Relaxed structures: AlAs

In AlAs, one As atom in 18 was replaced by S, Sb or Te. All runs used one cell of 36 atoms, in which the atoms and the lattice relaxed.

S substituting for As in AlAs (P63/mmc), 1 in 18, relaxed in r2SCAN (VASP):
{"group": "R3m", "cell": {"a": 11.222, "c": 17.804}, "sites": [["Al", "9b", 0.1087, 0.5544, 0.7241], ["Al", "9b", 0.1103, 0.2207, 0.223], ["Al", "9b", 0.1104, 0.2208, 0.3897], ["Al", "9b", 0.1105, 0.221, 0.7214], ["Al", "9b", 0.1109, 0.2218, 0.8872], ["Al", "9b", 0.111, 0.2221, 0.5556], ["As", "3a", 0, 0, 0.3063], ["As", "3a", 0, 0, 0.6386], ["As", "9b", 0.2202, 0.1101, 0.137], ["As", "9b", 0.221, 0.1105, 0.8063], ["As", "9b", 0.2222, 0.4444, 0.1398], ["As", "18c", 0.0004, 0.3321, 0.9721], ["S", "3a", 0, 0, 0.9702]]}

S substituting for As in AlAs (P63/mmc), 1 in 18, relaxed in PBEsol (VASP):
{"group": "R3m", "cell": {"a": 11.201, "c": 17.851}, "sites": [["Al", "9b", 0.1103, 0.5552, 0.7235], ["Al", "9b", 0.1104, 0.2207, 0.2227], ["Al", "9b", 0.1104, 0.2208, 0.3897], ["Al", "9b", 0.1105, 0.2209, 0.7216], ["Al", "9b", 0.1106, 0.2211, 0.8877], ["Al", "9b", 0.1109, 0.2217, 0.5554], ["As", "3a", 0, 0, 0.3063], ["As", "3a", 0, 0, 0.6384], ["As", "9b", 0.2205, 0.1103, 0.1373], ["As", "9b", 0.221, 0.1105, 0.8064], ["As", "9b", 0.222, 0.444, 0.1396], ["As", "18c", 0, 0.332, 0.9721], ["S", "3a", 0, 0, 0.9709]]}

Sb substituting for As in AlAs (P63/mmc), 1 in 18, relaxed in r2SCAN (VASP):
{"group": "R3m", "cell": {"a": 11.332, "c": 17.836}, "sites": [["Al", "9b", 0.0966, 0.5483, 0.7236], ["Al", "9b", 0.0983, 0.5491, 0.5529], ["Al", "9b", 0.1092, 0.5546, 0.223], ["Al", "9b", 0.1104, 0.2208, 0.7221], ["Al", "9b", 0.1105, 0.5553, 0.0557], ["Al", "9b", 0.1108, 0.2216, 0.2229], ["As", "3a", 0, 0, 0.3059], ["As", "3a", 0, 0, 0.6392], ["As", "9b", 0.2196, 0.1098, 0.4744], ["As", "9b", 0.2198, 0.1099, 0.137], ["As", "9b", 0.2215, 0.443, 0.4716], ["As", "18c", 0.0008, 0.3322, 0.3056], ["Sb", "3a", 0, 0, 0.9714]]}

Sb substituting for As in AlAs (P63/mmc), 1 in 18, relaxed in PBEsol (VASP):
{"group": "R3m", "cell": {"a": 11.283, "c": 17.962}, "sites": [["Al", "9b", 0.0961, 0.548, 0.7238], ["Al", "9b", 0.0976, 0.5488, 0.5524], ["Al", "9b", 0.1085, 0.5543, 0.2234], ["Al", "9b", 0.1105, 0.2211, 0.7219], ["Al", "9b", 0.1106, 0.2212, 0.2228], ["Al", "9b", 0.1106, 0.5553, 0.056], ["As", "3a", 0, 0, 0.3062], ["As", "3a", 0, 0, 0.6392], ["As", "9b", 0.219, 0.1095, 0.1364], ["As", "9b", 0.2192, 0.1096, 0.4751], ["As", "9b", 0.2216, 0.4432, 0.4717], ["As", "18c", 0.0005, 0.332, 0.3056], ["Sb", "3a", 0, 0, 0.971]]}

Te substituting for As in AlAs (P63/mmc), 1 in 18, relaxed in r2SCAN (VASP):
{"group": "R3m", "cell": {"a": 11.311, "c": 17.914}, "sites": [["Al", "9b", 0.0944, 0.5472, 0.7264], ["Al", "9b", 0.0957, 0.5478, 0.5498], ["Al", "9b", 0.1083, 0.5541, 0.2231], ["Al", "9b", 0.1102, 0.5551, 0.0564], ["Al", "9b", 0.1104, 0.2208, 0.2243], ["Al", "9b", 0.1105, 0.221, 0.7205], ["As", "3a", 0, 0, 0.3071], ["As", "3a", 0, 0, 0.639], ["As", "9b", 0.218, 0.109, 0.1359], ["As", "9b", 0.2189, 0.1094, 0.4759], ["As", "9b", 0.2217, 0.4433, 0.4713], ["As", "18c", 0.0026, 0.3343, 0.9721], ["Te", "3a", 0, 0, 0.9701]]}

Te substituting for As in AlAs (P63/mmc), 1 in 18, relaxed in PBEsol (VASP):
{"group": "R3m", "cell": {"a": 11.285, "c": 17.966}, "sites": [["Al", "9b", 0.0942, 0.5471, 0.7258], ["Al", "9b", 0.0956, 0.5478, 0.5501], ["Al", "9b", 0.108, 0.554, 0.2234], ["Al", "9b", 0.1102, 0.2205, 0.2239], ["Al", "9b", 0.1104, 0.5552, 0.0566], ["Al", "9b", 0.1105, 0.2211, 0.7207], ["As", "3a", 0, 0, 0.3072], ["As", "3a", 0, 0, 0.6389], ["As", "9b", 0.2174, 0.1087, 0.1354], ["As", "9b", 0.2186, 0.1093, 0.4762], ["As", "9b", 0.2219, 0.4437, 0.4716], ["As", "18c", 0.0025, 0.3346, 0.9722], ["Te", "3a", 0, 0, 0.9702]]}
